Crystal record: Ag2TiMoO6 (P4/mmm)

The starting structure is that of AgNbO3 (Pm-3m), with Nb replaced by equal parts of Ti and Mo in one ordered arrangement.

PBE: plane-wave DFT, gave the structure
CHGNet 0.3.0: machine-learned potential, relaxed for itself
r2SCAN: meta-GGA DFT, relaxed for itself

Computing times, on virtual CPUs of a shared Intel Xeon (Granite Rapids) server
Method | k-points | One run
PBE | 8×8×4 | 44 s on 1 CPU
r2SCAN | 8×8×4 | 2.3 min on 2 CPUs
CHGNet 0.3.0 | n/a | under 1 s on 1 CPU
One run is the wall time to compute the 10-atom cell from scratch, at fixed geometry with those k-points, plus any analysis of its bands, orbitals and charges, which differs between methods.

A machine-learned potential finds that this structure, once disturbed, distorts and gains at least 31 meV per atom.

Tetragonal, P4/mmm (No. 123), with a = 3.900 Å, c = 7.872 Å
O 2g (0, 0, 0.260), 2f (0, 1/2, 0), 2e (0, 1/2, 1/2)
Ti 1a (0, 0, 0)
Mo 1b (0, 0, 1/2)
Ag 2h (1/2, 1/2, 0.218)

Property | PBE | CHGNet 0.3.0 | r2SCAN
Formation energy (eV/atom) | −1.580 | n/a | −1.800
Volume per atom (Å³) | 11.98 | 12.13 | 11.65
Bulk modulus (GPa) | 178 | 165 | n/a
Shear modulus (GPa) | 76 | 62 | n/a
Debye temperature from elasticity (K) | 505 | 458 | n/a
Highest phonon at Γ (cm⁻¹) | 728 | 734 | n/a

It has no band gap in PBE, and the states at the Fermi level are mainly O p and Ag d.

At 0 K, PBE finds it unstable, with imaginary vibration at the zone centre (down to 229i cm⁻¹).